Relaxed structures: CrMn2AuN

In CrMn2AuN, one Au atom in 6 was replaced by As, Ag or Sb. All runs used one cell of 30 atoms, in which the atoms and the lattice relaxed.

CrMn2AuN (P2), spin-polarized, relaxed in PBEsol:
{"group": "P2", "cell": {"a": 3.888, "b": 3.857, "c": 3.908, "beta": 90.02}, "sites": [["Au", "1b", 0, 0.4972, 0.5], ["Cr", "1a", 0, 0.9699, 0], ["Mn", "1c", 0.5, 0.5044, 0], ["Mn", "1d", 0.5, 0.0221, 0.5], ["N", "1c", 0.5, 0.0064, 0]]}

CrMn2AuN (P2), spin-polarized, relaxed in r2SCAN:
{"group": "P2", "cell": {"a": 4.021, "b": 3.996, "c": 4.065, "beta": 90.01}, "sites": [["Au", "1b", 0, 0.4978, 0.5], ["Cr", "1a", 0, 0.9756, 0], ["Mn", "1c", 0.5, 0.5035, 0], ["Mn", "1d", 0.5, 0.0174, 0.5], ["N", "1c", 0.5, 0.0057, 0]]}

As substituting for Au in CrMn2AuN (P2), 1 in 6, spin-polarized, relaxed in PBEsol:
30
Lattice="-3.8764 0 -3.8766 0 -7.6466 0 -3.866 0 7.7425" pbc="T T T"
Mn -3.799 -5.721 -1.986
N -3.863 -7.612 -1.939
N -3.867 -3.81 -1.945
Mn -1.931 -3.767 -1.905
Mn -3.854 -1.893 -1.948
Au -1.932 -5.741 0.016
Cr -3.873 -3.921 -0.004
Au -1.911 -1.906 0.006
Cr -3.873 -0.086 -0.004
N -3.883 -7.612 1.932
Mn -1.935 -7.562 1.935
Mn -5.815 -3.767 1.898
N -3.879 -3.81 1.938
Mn -1.935 -3.771 1.935
Mn -3.892 -1.893 1.94
Mn -5.814 -7.516 1.981
Mn -3.947 -5.721 1.979
As -5.806 -5.771 3.868
Au -1.938 -5.741 3.854
Cr -7.639 -3.979 3.861
Cr -3.973 -3.979 3.874
Au -5.806 -1.929 3.868
Au -1.958 -1.906 3.864
Cr -7.706 -0.071 3.861
Cr -3.906 -0.071 3.875
N -3.868 -7.628 5.806
Mn -5.798 -7.516 5.755
Mn -3.868 -5.735 5.806
N -3.868 -3.828 5.806
Mn -3.868 -1.906 5.806

As substituting for Au in CrMn2AuN (P2), 1 in 6, spin-polarized, relaxed in r2SCAN (doubtful):
30
Lattice="-4.0534 0 -4.0526 0 -7.9807 0 -4.0574 0 8.109" pbc="T T T"
N -4.057 -7.965 -2.022
Mn -2.024 -7.914 -2.011
Mn -4.062 -5.969 -1.986
N -4.041 -3.969 -2.021
Mn -4.042 -1.98 -2.041
Mn -2.017 -3.879 -1.893
Au -2.005 -5.977 0
Cr -4.055 -4.059 0.001
Au -2.014 -1.965 0.041
Cr -4.055 -0.071 0.001
Mn -6.092 -3.879 1.895
N -4.053 -7.965 2.024
Mn -6.085 -7.914 2.013
Mn -2.028 -7.907 2.028
Mn -4.048 -5.969 1.989
N -4.069 -3.969 2.024
Mn -2.028 -3.924 2.028
Mn -4.067 -1.98 2.044
Au -2.042 -1.965 4.014
As -6.083 -6.143 4.056
Au -2.051 -5.977 4.055
Cr -8.003 -4.121 4.06
Cr -4.164 -4.121 4.051
Au -6.083 -2.033 4.056
Cr -8.092 -0.069 4.06
Cr -4.075 -0.069 4.052
Mn -4.057 -5.975 6.082
N -4.057 -3.978 6.082
Mn -4.057 -1.992 6.082
N -4.057 0 6.082

Ag substituting for Au in CrMn2AuN (P2), 1 in 6, spin-polarized, relaxed in PBEsol:
30
Lattice="-3.9086 0 -3.8901 0 -7.7101 0 -3.9082 0 7.7798" pbc="T T T"
N -3.903 -7.683 -1.948
Mn -1.953 -7.633 -1.941
Mn -3.917 -5.766 -1.939
N -3.905 -3.832 -1.947
Mn -1.954 -3.762 -1.94
Mn -3.908 -1.911 -1.946
Au -1.95 -5.793 -0.007
Cr -3.908 -3.973 0
Cr -0.003 -3.966 0
Au -5.857 -1.94 -0.005
Au -1.96 -1.94 0.004
Cr -3.908 -0.117 0
Cr -0.01 -0.124 -0.001
N -3.914 -7.683 1.948
Mn -5.864 -7.633 1.94
Mn -1.954 -7.623 1.945
Mn -3.9 -5.766 1.939
Mn -5.863 -3.762 1.94
N -3.912 -3.832 1.947
Mn -1.954 -3.77 1.945
Mn -3.909 -1.911 1.946
Ag -5.863 -5.795 3.89
Au -1.959 -5.793 3.897
Cr -3.906 -3.966 3.89
Au -5.863 -1.938 3.89
Cr -3.898 -0.124 3.89
N -3.908 -7.679 5.835
Mn -3.908 -5.764 5.835
N -3.908 -3.833 5.835
Mn -3.908 -1.909 5.835

Ag substituting for Au in CrMn2AuN (P2), 1 in 6, spin-polarized, relaxed in r2SCAN:
30
Lattice="-4.0662 0 -4.0234 0 -7.9923 0 -4.0639 0 8.0444" pbc="T T T"
N -4.059 -7.963 -2.014
Mn -2.032 -7.932 -2.004
Mn -4.075 -5.978 -1.999
N -4.063 -3.98 -2.013
Mn -2.033 -3.919 -1.999
Mn -4.068 -1.985 -2.013
Au -2.024 -6.004 -0.009
Cr -4.065 -4.092 -0.001
Cr 0 -4.084 0.001
Au -6.091 -2.007 -0.004
Au -2.039 -2.007 0.003
Cr -4.065 -0.098 -0.001
Cr -0.01 -0.108 0.001
N -4.072 -7.963 2.012
Mn -6.099 -7.932 2.002
Mn -2.032 -7.919 2.011
Mn -4.055 -5.978 1.998
N -4.068 -3.98 2.012
Mn -6.098 -3.919 1.997
Mn -2.032 -3.929 2.011
Mn -4.063 -1.985 2.011
Ag -6.097 -6.01 4.021
Au -2.04 -6.004 4.03
Cr -4.064 -4.084 4.021
Au -6.097 -2.009 4.021
Cr -4.055 -0.108 4.021
N -4.064 -7.957 6.033
Mn -4.064 -5.975 6.033
N -4.064 -3.982 6.033
Mn -4.064 -1.984 6.033

Sb substituting for Au in CrMn2AuN (P2), 1 in 6, spin-polarized, relaxed in PBEsol (doubtful):
30
Lattice="-3.8895 0 -3.8813 0 -7.6979 0 -3.8982 0 7.7716" pbc="T T T"
Mn -3.866 -5.755 -1.957
N -3.888 -7.66 -1.936
Mn -1.935 -7.642 -1.928
N -3.889 -3.822 -1.935
Mn -1.938 -3.792 -1.905
Mn -3.867 -1.902 -1.943
Au -1.947 -5.78 0.017
Cr -3.892 -3.956 0.003
Au -1.946 -1.924 0.015
Cr -3.892 -0.092 0.003
N -3.897 -7.66 1.942
Mn -5.85 -7.642 1.934
Mn -1.948 -7.613 1.944
Mn -5.847 -3.792 1.911
N -3.896 -3.822 1.941
Mn -1.948 -3.775 1.944
Mn -3.918 -1.902 1.949
Mn -3.919 -5.755 1.963
Sb -5.842 -5.791 3.889
Au -1.948 -5.78 3.871
Cr -7.779 -3.919 3.885
Cr -3.904 -3.919 3.892
Au -5.842 -1.934 3.889
Au -1.95 -1.924 3.872
Cr -3.897 -0.091 3.896
Mn -3.897 -5.792 5.829
N -3.897 -3.855 5.829
Mn -3.897 -1.925 5.829
N -3.897 -0.011 5.829
Cr -3.896 -0.091 7.763

Sb substituting for Au in CrMn2AuN (P2), 1 in 6, spin-polarized, relaxed in r2SCAN (doubtful):
30
Lattice="-4.0772 0 -4.066 0 -8.0008 0 -4.0785 0 8.1336" pbc="T T T"
N -4.084 -7.987 -2.028
Mn -2.039 -7.985 -1.958
Mn -4.1 -5.987 -1.987
N -4.08 -3.981 -2.02
Mn -4.078 -1.989 -2.031
Mn -2.038 -3.888 -1.928
Au -2.028 -6 0
Cr -4.078 -4.073 0.001
Au -2.037 -1.989 0.04
Cr -4.078 -0.084 0.001
Cr -0.011 -0.102 0.004
Mn -6.117 -3.888 1.929
Mn -6.116 -7.985 1.959
N -4.071 -7.987 2.029
Mn -2.039 -7.937 2.034
Mn -4.055 -5.987 1.988
N -4.076 -3.981 2.021
Mn -2.039 -3.939 2.034
Mn -4.077 -1.989 2.032
Au -2.041 -1.989 4.027
Sb -6.117 -6.063 4.067
Au -2.05 -6 4.067
Cr -8.142 -4.062 4.075
Cr -4.092 -4.062 4.06
Au -6.117 -2.02 4.067
Cr -4.067 -0.102 4.063
N -4.078 -7.999 6.1
Mn -4.078 -5.985 6.1
N -4.078 -3.978 6.1
Mn -4.078 -1.996 6.1
